Relaxed structures: BiSbSeTe2

One point defect at a time was put into a sheet of BiSbSeTe2: Bi-on-Se antisite; Te vacancy (next to 2 Bi and 1 Sb). The perfect cell has 20 atoms. Its lattice was held, and the atoms relaxed.

A sheet of BiSbSeTe2, relaxed in PBEsol (SIESTA):
20
Lattice="-7.3622 4.2462 0 0 -8.4924 0 0 0 20.1491" pbc="T T F"
Te -1.28 -6.369 6.473
Te -4.856 -4.246 6.489
Te -1.28 -2.123 6.473
Te -4.856 0 6.489
Sb -3.668 -6.369 8.215
Sb -3.668 -2.123 8.215
Bi -0.006 -4.246 8.275
Bi -0.006 0 8.275
Se -2.481 -4.246 10.056
Se -6.111 -2.123 10.094
Se -2.481 0 10.056
Se -6.111 2.123 10.094
Bi -1.223 -6.369 11.874
Sb -4.924 -4.246 11.934
Bi -1.223 -2.123 11.874
Sb -4.924 0 11.934
Te -7.312 -4.246 13.676
Te -3.735 -2.123 13.661
Te -7.312 0 13.676
Te -3.735 2.123 13.661

A neutral Bi-on-Se antisite in a sheet of BiSbSeTe2, 20-atom cell, spin-polarized, relaxed in PBE (GPAW):
20
Lattice="-7.4256 4.2742 0 0 -8.5484 0 0 0 20.1491" pbc="T T F"
Te -4.891 -4.274 6.294
Te -1.274 -6.393 6.447
Te -1.274 -2.156 6.447
Te -4.917 0 6.457
Sb -3.689 -6.389 8.093
Sb -3.689 -2.159 8.093
Bi -7.376 -4.274 8.2
Bi -0.013 -4.274 8.314
Se -2.507 -4.274 10.028
Bi -2.57 0 10.025
Se -6.185 -2.141 10.114
Se -6.185 2.141 10.114
Sb -4.973 -4.274 11.946
Bi -1.196 -6.375 11.97
Bi -1.196 -2.173 11.97
Sb -4.989 0 12.034
Te -7.34 -4.274 13.708
Te -3.791 -2.15 13.691
Te -3.791 2.15 13.691
Te -7.386 0 13.856

A neutral Bi-on-Se antisite in a sheet of BiSbSeTe2, 20-atom cell, spin-polarized, relaxed in PBEsol (SIESTA):
20
Lattice="-7.3622 4.2462 0 0 -8.4924 0 0 0 20.1491" pbc="T T F"
Te -4.845 -4.246 6.317
Te -1.273 -6.347 6.444
Te -1.273 -2.146 6.444
Te -4.882 0 6.465
Sb -3.675 -6.349 8.147
Sb -3.675 -2.143 8.147
Bi -7.319 -4.246 8.178
Bi -0.011 -4.246 8.294
Se -2.497 -4.246 10.039
Bi -2.513 0 10.049
Se -6.121 -2.126 10.1
Se -6.121 2.126 10.1
Sb -4.924 -4.246 11.912
Bi -1.195 -6.332 11.972
Bi -1.195 -2.16 11.972
Sb -4.94 0 11.985
Te -7.284 -4.246 13.706
Te -3.756 -2.137 13.683
Te -3.756 2.137 13.683
Te -7.302 0 13.853

A neutral Te vacancy (next to 2 Bi and 1 Sb) in a sheet of BiSbSeTe2, 20-atom cell, relaxed in PBE (GPAW):
19
Lattice="-7.4256 4.2742 0 0 -8.5484 0 0 0 20.1491" pbc="T T F"
Te -4.87 -4.324 6.538
Te -1.281 -2.137 6.494
Te -4.87 0.05 6.538
Sb -3.709 -2.137 8.103
Sb -3.403 -6.411 8.156
Bi -0.052 -8.509 8.326
Bi -0.052 -4.313 8.326
Se -6.252 2.137 9.98
Se -2.498 -4.297 10.069
Se -6.188 -2.137 10.126
Se -2.498 0.023 10.069
Bi -1.253 -6.411 11.85
Bi -1.227 -2.137 11.851
Sb -4.993 -4.274 11.983
Sb -4.993 0 11.983
Te -3.802 -2.137 13.643
Te -7.395 -4.285 13.663
Te -7.395 0.011 13.663
Te -3.779 2.137 13.663

A neutral Te vacancy (next to 2 Bi and 1 Sb) in a sheet of BiSbSeTe2, 20-atom cell, relaxed in PBEsol (SIESTA):
19
Lattice="-7.3622 4.2462 0 0 -8.4924 0 0 0 20.1491" pbc="T T F"
Te -4.853 -4.279 6.541
Te -1.261 -2.123 6.508
Te -4.853 0.033 6.541
Sb -3.465 -6.369 8.206
Sb -3.678 -2.123 8.167
Bi -0.061 -8.409 8.294
Bi -0.061 -4.329 8.294
Se -6.145 2.123 9.974
Se -2.494 -4.252 10.079
Se -6.106 -2.123 10.118
Se -2.494 0.006 10.079
Bi -1.233 -6.369 11.862
Sb -4.935 -4.257 11.937
Bi -1.208 -2.123 11.863
Sb -4.935 0.011 11.937
Te -3.745 -2.123 13.63
Te -7.327 -4.247 13.668
Te -7.327 0.001 13.668
Te -3.728 2.123 13.656
